Relaxed structures: Rb5H3Cl2

Films of Rb5H3Cl2 with (010) faces were cut to different thicknesses. Each has the bulk's composition, and bare surfaces. Indices refer to the conventional cell of the ordered crystal (C2/m). The in-plane lattice was held at the bulk's, and all atoms relaxed.

Rb5H3Cl2 (C2/m), relaxed in PBEsol:
{"group": "C2/m", "cell": {"a": 15.29, "b": 4.337, "c": 11.009, "beta": 125.35}, "sites": [["Cl", "4i", 0.1719, 0.5, 0.2664], ["H", "2d", 0, 0.5, 0.5], ["H", "4i", 0.1137, 0, 0.8747], ["Rb", "2a", 0, 0, 0], ["Rb", "4i", 0.0888, 0, 0.4101], ["Rb", "4i", 0.1968, 0.5, 0.8127]]}

Rb5H3Cl2 (C2/m), relaxed in r2SCAN+D4:
{"group": "C2/m", "cell": {"a": 15.425, "b": 4.35, "c": 11.088, "beta": 125.44}, "sites": [["Cl", "4i", 0.1723, 0.5, 0.2672], ["H", "2d", 0, 0.5, 0.5], ["H", "4i", 0.1138, 0, 0.8751], ["Rb", "2a", 0, 0, 0], ["Rb", "4i", 0.0884, 0, 0.4099], ["Rb", "4i", 0.1978, 0.5, 0.8127]]}

The (010) surface of Rb5H3Cl2 (C2/m), 4.3 Å film, relaxed in HSE06:
20
Lattice="12.8631 -0.0135 0 -1.9242 11.0236 0 0 0 15.1683" pbc="T T F"
Rb 0 0 6.117
Cl 10.017 1.389 6.079
Cl 0.922 9.621 6.079
Rb 7.062 2.441 6.643
Rb 3.877 8.569 6.643
Rb 1.765 4.526 7.108
Rb 9.174 6.485 7.108
H 4.479 3.54 7.287
H 6.459 7.47 7.287
H -0.962 5.512 7.506
H 6.432 -0.007 7.663
H 0.99 1.965 7.881
H 9.949 9.045 7.881
Rb 3.704 0.979 8.06
Rb 7.234 10.031 8.06
Rb 11.271 3.05 8.526
Rb -0.332 7.96 8.526
Cl 8.316 4.102 9.089
Rb 5.469 5.505 9.052
Cl 2.623 6.908 9.089

The (010) surface of Rb5H3Cl2 (C2/m), 4.3 Å film, relaxed in PBEsol:
20
Lattice="12.6572 0 0 -1.882 10.8473 0 0 0 15.1683" pbc="T T F"
Rb 0 0 6.102
Cl 9.856 1.394 6.103
Cl 0.919 9.453 6.103
Rb 6.942 2.428 6.639
Rb 3.833 8.419 6.639
Rb 1.74 4.472 7.107
Rb 9.036 6.375 7.107
H 4.405 3.497 7.314
H 6.37 7.351 7.314
H -0.941 5.424 7.533
H 6.329 0 7.635
H 0.983 1.927 7.854
H 9.793 8.92 7.854
Rb 3.648 0.952 8.061
Rb 7.127 9.896 8.061
Rb 11.103 2.995 8.529
Rb -0.328 7.852 8.529
Cl 8.188 4.029 9.066
Rb 5.388 5.424 9.067
Cl 2.587 6.818 9.066

The (010) surface of Rb5H3Cl2 (C2/m), 4.3 Å film, relaxed in r2SCAN:
20
Lattice="12.8092 0.0098 0 -1.8961 10.9817 0 0 0 15.1683" pbc="T T F"
Rb 0 0 6.08
Cl 9.976 1.425 6.085
Cl 0.937 9.567 6.085
Rb 7.024 2.472 6.618
Rb 3.889 8.52 6.618
Rb 1.758 4.534 7.092
Rb 9.155 6.458 7.092
H 4.457 3.55 7.29
H 6.456 7.441 7.29
H -0.948 5.491 7.516
H 6.405 0.005 7.652
H 1 1.945 7.878
H 9.913 9.046 7.878
Rb 3.699 0.962 8.076
Rb 7.214 10.03 8.076
Rb 11.242 3.034 8.551
Rb -0.329 7.957 8.551
Cl 8.29 4.081 9.083
Rb 5.457 5.496 9.088
Cl 2.623 6.91 9.083

The (010) surface of Rb5H3Cl2 (C2/m), 4.3 Å film, relaxed in r2SCAN+D4:
20
Lattice="12.7491 0.0186 0 -1.8797 10.9269 0 0 0 15.1683" pbc="T T F"
Rb 0 0 6.063
Cl 9.929 1.439 6.084
Cl 0.941 9.507 6.084
Rb 6.981 2.475 6.603
Rb 3.889 8.471 6.603
Rb 1.75 4.523 7.082
Rb 9.119 6.422 7.082
H 4.433 3.543 7.295
H 6.437 7.403 7.295
H -0.94 5.463 7.526
H 6.375 0.009 7.642
H 1.002 1.93 7.874
H 9.868 9.016 7.874
Rb 3.684 0.95 8.087
Rb 7.185 9.996 8.087
Rb 11.203 3.017 8.565
Rb -0.334 7.929 8.565
Cl 8.255 4.053 9.084
Rb 5.435 5.473 9.105
Cl 2.614 6.893 9.084

The (010) surface of Rb5H3Cl2 (C2/m), 6.5 Å film, relaxed in HSE06:
30
Lattice="12.8631 -0.0135 0 -1.9242 11.0236 0 0 0 17.3366" pbc="T T F"
Rb 0.468 3.164 5.998
Rb 10.471 7.846 5.998
H 4.893 2.769 6.193
H 6.046 8.241 6.193
Cl 10.699 1.291 6.525
H -0.962 5.512 6.535
Cl 0.24 9.719 6.525
Rb 7.499 1.761 6.552
Rb 5.469 5.505 6.551
Rb 3.44 9.25 6.552
Rb 0 0 8.668
H 6.432 -0.007 8.668
Rb 3.781 1.727 8.668
H 1.002 2.68 8.668
Rb 10.744 3.868 8.668
Cl 7.576 4.234 8.668
Cl 3.363 6.776 8.668
Rb 0.194 7.142 8.668
H 9.937 8.33 8.668
Rb 7.158 9.283 8.668
Cl 10.699 1.291 10.812
Rb 7.499 1.761 10.785
H -0.962 5.512 10.802
Rb 5.469 5.505 10.785
Rb 3.44 9.25 10.785
Cl 0.24 9.719 10.812
H 4.893 2.769 11.144
H 6.046 8.241 11.144
Rb 0.468 3.164 11.338
Rb 10.471 7.846 11.338

The (010) surface of Rb5H3Cl2 (C2/m), 6.5 Å film, relaxed in PBEsol:
30
Lattice="12.6572 0 0 -1.882 10.8473 0 0 0 17.3366" pbc="T T F"
Rb 0.478 3.1 6.024
Rb 10.297 7.747 6.024
H 4.797 2.71 6.224
H 5.978 8.137 6.224
Cl 10.541 1.271 6.57
Rb 7.388 1.722 6.576
H -0.941 5.424 6.552
Rb 5.388 5.424 6.581
Rb 3.387 9.125 6.576
Cl 0.235 9.576 6.57
Rb 0 0 8.668
H 6.329 0 8.668
Rb 3.708 1.67 8.668
H 0.972 2.659 8.668
Rb 10.582 3.817 8.668
Cl 7.439 4.144 8.668
Cl 3.336 6.704 8.668
Rb 0.193 7.031 8.668
H 9.803 8.188 8.668
Rb 7.067 9.177 8.668
Cl 10.541 1.271 10.766
Rb 7.388 1.722 10.761
H -0.941 5.424 10.785
Rb 5.388 5.424 10.755
Rb 3.387 9.125 10.761
Cl 0.235 9.576 10.766
H 4.797 2.71 11.113
H 5.978 8.137 11.113
Rb 0.478 3.1 11.313
Rb 10.297 7.747 11.313

The (010) surface of Rb5H3Cl2 (C2/m), 6.5 Å film, relaxed in r2SCAN:
30
Lattice="12.8092 0.0098 0 -1.8961 10.9817 0 0 0 17.3366" pbc="T T F"
Rb 0.506 3.103 5.978
Rb 10.407 7.889 5.978
H 4.823 2.741 6.186
H 6.09 8.25 6.186
Rb 7.467 1.748 6.544
H -0.948 5.491 6.489
Rb 3.446 9.244 6.544
Cl 10.656 1.242 6.556
Rb 5.457 5.496 6.578
Cl 0.257 9.749 6.556
Rb 0 0 8.668
H 6.405 0.005 8.668
Rb 3.719 1.619 8.668
H 0.971 2.693 8.668
Rb 10.747 3.855 8.668
Cl 7.558 4.192 8.668
Cl 3.355 6.8 8.668
Rb 0.166 7.137 8.668
H 9.942 8.299 8.668
Rb 7.194 9.373 8.668
Cl 10.656 1.242 10.781
Rb 7.467 1.748 10.792
H -0.948 5.491 10.848
Rb 5.457 5.496 10.759
Rb 3.446 9.244 10.792
Cl 0.257 9.749 10.781
H 4.823 2.741 11.15
H 6.09 8.25 11.15
Rb 0.506 3.103 11.359
Rb 10.407 7.889 11.359

The (010) surface of Rb5H3Cl2 (C2/m), 6.5 Å film, relaxed in r2SCAN+D4:
30
Lattice="12.7491 0.0186 0 -1.8797 10.9269 0 0 0 17.3366" pbc="T T F"
Rb 0.533 3.072 5.979
Rb 10.336 7.873 5.979
H 4.771 2.723 6.192
H 6.098 8.222 6.192
Rb 7.425 1.739 6.541
H -0.94 5.463 6.484
Rb 3.444 9.207 6.541
Cl 10.604 1.219 6.561
Rb 5.435 5.473 6.58
Cl 0.266 9.727 6.561
Rb 0 0 8.668
H 6.375 0.009 8.668
Rb 3.683 1.584 8.668
H 0.956 2.688 8.668
Rb 10.712 3.84 8.668
Cl 7.525 4.171 8.668
Cl 3.344 6.774 8.668
Rb 0.157 7.105 8.668
H 9.913 8.257 8.668
Rb 7.186 9.362 8.668
Cl 10.604 1.219 10.775
Rb 7.425 1.739 10.795
Rb 5.435 5.473 10.756
Rb 3.444 9.207 10.795
Cl 0.266 9.727 10.775
H -0.94 5.463 10.853
H 4.771 2.723 11.144
H 6.098 8.222 11.144
Rb 0.533 3.072 11.358
Rb 10.336 7.873 11.358

The (010) surface of Rb5H3Cl2 (C2/m), 8.7 Å film, relaxed in HSE06:
40
Lattice="12.8631 -0.0135 0 -1.9242 11.0236 0 0 0 19.5049" pbc="T T F"
Cl 9.961 1.126 6.205
Cl 0.978 9.884 6.205
Rb 0 0 6.451
Rb 7.009 2.2 6.58
Rb 1.754 4.329 6.592
Rb 9.184 6.681 6.592
Rb 3.93 8.811 6.58
H -0.962 5.512 6.852
H 4.466 3.394 6.966
H 6.473 7.616 6.966
H 0.925 2.08 8.262
H 10.014 8.93 8.262
H 6.432 -0.007 8.356
Rb 3.656 1.081 8.489
Rb 11.207 3.262 8.463
Rb -0.268 7.748 8.463
Rb 7.283 9.929 8.489
Cl 8.303 4.349 8.654
Rb 5.469 5.505 8.726
Cl 2.636 6.661 8.654
Rb 0 0 10.779
Cl 10.03 1.142 10.851
Cl 0.909 9.868 10.851
Rb 7.126 2.229 11.042
Rb 1.814 4.424 11.016
Rb 9.125 6.586 11.016
Rb 3.813 8.781 11.042
H -0.962 5.512 11.149
H 4.544 3.425 11.243
H 6.395 7.585 11.243
H 1.003 2.111 12.539
H 9.936 8.899 12.539
H 6.432 -0.007 12.652
Rb 3.715 1.176 12.913
Rb 11.324 3.292 12.925
Rb -0.385 7.718 12.925
Rb 7.224 9.834 12.913
Rb 5.469 5.505 13.054
Cl 8.371 4.365 13.3
Cl 2.567 6.645 13.3

The (010) surface of Rb5H3Cl2 (C2/m), 8.7 Å film, relaxed in PBEsol:
40
Lattice="12.6572 0 0 -1.882 10.8473 0 0 0 19.5049" pbc="T T F"
Cl 9.787 1.113 6.302
Cl 0.988 9.734 6.302
Rb 0 0 6.486
Rb 6.874 2.17 6.64
Rb 1.731 4.266 6.636
Rb 9.045 6.581 6.636
Rb 3.901 8.677 6.64
H -0.941 5.424 6.905
H 4.387 3.357 7.071
H 6.389 7.49 7.071
H 0.917 2.035 8.284
H 9.858 8.812 8.284
H 6.329 0 8.426
Rb 11.041 3.218 8.509
Rb -0.266 7.63 8.509
Rb 3.598 1.068 8.56
Cl 8.176 4.271 8.65
Cl 2.599 6.576 8.65
Rb 7.177 9.779 8.56
Rb 5.388 5.424 8.822
Rb 0 0 10.683
Cl 9.869 1.152 10.855
Rb 1.79 4.356 10.945
Rb 8.985 6.491 10.945
Cl 0.906 9.695 10.855
Rb 7.004 2.206 10.996
Rb 3.771 8.641 10.996
H -0.941 5.424 11.079
H 4.47 3.389 11.22
H 6.305 7.459 11.22
H 1.001 2.066 12.434
H 9.774 8.781 12.434
H 6.329 0 12.6
Rb 3.657 1.158 12.869
Rb 11.17 3.254 12.865
Rb -0.395 7.594 12.865
Rb 7.118 9.69 12.869
Rb 5.388 5.424 13.019
Cl 8.258 4.31 13.203
Cl 2.517 6.537 13.203

The (010) surface of Rb5H3Cl2 (C2/m), 8.7 Å film, relaxed in r2SCAN:
40
Lattice="12.8092 0.0098 0 -1.8961 10.9817 0 0 0 19.5049" pbc="T T F"
Cl 9.902 1.129 6.288
Cl 1.011 9.862 6.288
Rb 0 0 6.475
Rb 6.959 2.202 6.613
Rb 1.751 4.326 6.596
Rb 9.162 6.666 6.596
Rb 3.954 8.79 6.613
H -0.948 5.491 6.842
H 4.44 3.408 7.013
H 6.473 7.583 7.013
H 0.935 2.075 8.302
H 9.978 8.917 8.302
H 6.405 0.005 8.45
Rb 11.177 3.275 8.506
Rb -0.264 7.716 8.506
Rb 3.651 1.103 8.569
Rb 7.262 9.888 8.569
Cl 8.278 4.332 8.652
Cl 2.635 6.66 8.652
Rb 5.457 5.496 8.802
Rb 0 0 10.703
Cl 9.987 1.174 10.853
Rb 1.806 4.393 10.936
Rb 9.107 6.599 10.936
Cl 0.926 9.817 10.853
Rb 7.088 2.23 10.999
Rb 3.825 8.761 10.999
H -0.948 5.491 11.055
H 4.522 3.421 11.203
H 6.392 7.571 11.203
H 1.017 2.088 12.492
H 9.896 8.904 12.492
H 6.405 0.005 12.663
Rb 3.705 1.17 12.909
Rb 11.307 3.304 12.892
Rb -0.394 7.688 12.892
Rb 7.208 9.822 12.909
Rb 5.457 5.496 13.03
Cl 8.364 4.377 13.217
Cl 2.549 6.615 13.217

The (010) surface of Rb5H3Cl2 (C2/m), 8.7 Å film, relaxed in r2SCAN+D4:
40
Lattice="12.7491 0.0186 0 -1.8797 10.9269 0 0 0 19.5049" pbc="T T F"
Cl 9.85 1.124 6.332
Cl 1.019 9.822 6.332
Rb 0 0 6.504
Rb 6.91 2.186 6.623
Rb 1.745 4.309 6.591
Rb 9.124 6.637 6.591
Rb 3.959 8.76 6.623
H -0.94 5.463 6.841
H 4.415 3.399 7.035
H 6.454 7.546 7.035
H 0.937 2.069 8.334
H 9.932 8.876 8.334
H 6.375 0.009 8.511
Rb 11.141 3.28 8.537
Rb -0.272 7.665 8.537
Rb 3.637 1.116 8.615
Cl 8.242 4.306 8.639
Cl 2.628 6.639 8.639
Rb 7.232 9.83 8.615
Rb 5.435 5.473 8.825
Rb 0 0 10.679
Cl 9.942 1.185 10.866
Rb 1.797 4.357 10.89
Rb 9.072 6.588 10.89
Cl 0.927 9.76 10.866
Rb 7.043 2.211 10.968
H -0.94 5.463 10.994
Rb 3.827 8.735 10.968
H 4.498 3.403 11.171
H 6.372 7.542 11.171
H 1.02 2.073 12.47
H 9.85 8.872 12.47
H 6.375 0.009 12.663
Rb 3.69 1.164 12.914
Rb 11.274 3.306 12.882
Rb -0.404 7.64 12.882
Rb 7.18 9.781 12.914
Rb 5.435 5.473 13.001
Cl 8.334 4.368 13.172
Cl 2.536 6.578 13.172
